Relaxed structures: ZrAgIn2

In ZrAgIn2, one Zr atom in 8 was replaced by Hf or Ta. All runs used one cell of 32 atoms, in which the atoms and the lattice relaxed.

Hf substituting for Zr in ZrAgIn2 (P4/mmm), 1 in 8, relaxed in r2SCAN (VASP):
{"group": "I4/mmm", "cell": {"a": 8.859, "c": 16.92}, "sites": [["Ag", "8f", 0.25, 0.25, 0.25], ["Ag", "8h", 0.2479, 0.2479, 0], ["Hf", "2a", 0, 0, 0], ["In", "16n", 0, 0.2494, 0.1249], ["In", "16n", 0, 0.2501, 0.3753], ["Zr", "2b", 0, 0, 0.5], ["Zr", "4c", 0, 0.5, 0], ["Zr", "4d", 0, 0.5, 0.25], ["Zr", "4e", 0, 0, 0.2503]]}

Hf substituting for Zr in ZrAgIn2 (P4/mmm), 1 in 8, relaxed in PBEsol (VASP):
{"group": "I4/mmm", "cell": {"a": 8.767, "c": 16.776}, "sites": [["Ag", "8f", 0.25, 0.25, 0.25], ["Ag", "8h", 0.248, 0.248, 0], ["Hf", "2a", 0, 0, 0], ["In", "16n", 0, 0.2496, 0.125], ["In", "16n", 0, 0.2501, 0.3752], ["Zr", "2b", 0, 0, 0.5], ["Zr", "4c", 0, 0.5, 0], ["Zr", "4d", 0, 0.5, 0.25], ["Zr", "4e", 0, 0, 0.2504]]}

Ta substituting for Zr in ZrAgIn2 (P4/mmm), 1 in 8, relaxed in r2SCAN (VASP):
{"group": "I4/mmm", "cell": {"a": 8.846, "c": 16.841}, "sites": [["Ag", "8f", 0.25, 0.25, 0.25], ["Ag", "8h", 0.2472, 0.2472, 0], ["In", "16n", 0, 0.2475, 0.1236], ["In", "16n", 0, 0.25, 0.3753], ["Ta", "2a", 0, 0, 0], ["Zr", "2b", 0, 0, 0.5], ["Zr", "4c", 0, 0.5, 0], ["Zr", "4d", 0, 0.5, 0.25], ["Zr", "4e", 0, 0, 0.2502]]}

Ta substituting for Zr in ZrAgIn2 (P4/mmm), 1 in 8, relaxed in PBEsol (VASP):
{"group": "I4/mmm", "cell": {"a": 8.755, "c": 16.699}, "sites": [["Ag", "8f", 0.25, 0.25, 0.25], ["Ag", "8h", 0.2473, 0.2473, 0], ["In", "16n", 0, 0.2479, 0.1238], ["In", "16n", 0, 0.25, 0.3753], ["Ta", "2a", 0, 0, 0], ["Zr", "2b", 0, 0, 0.5], ["Zr", "4c", 0, 0.5, 0], ["Zr", "4d", 0, 0.5, 0.25], ["Zr", "4e", 0, 0, 0.2502]]}
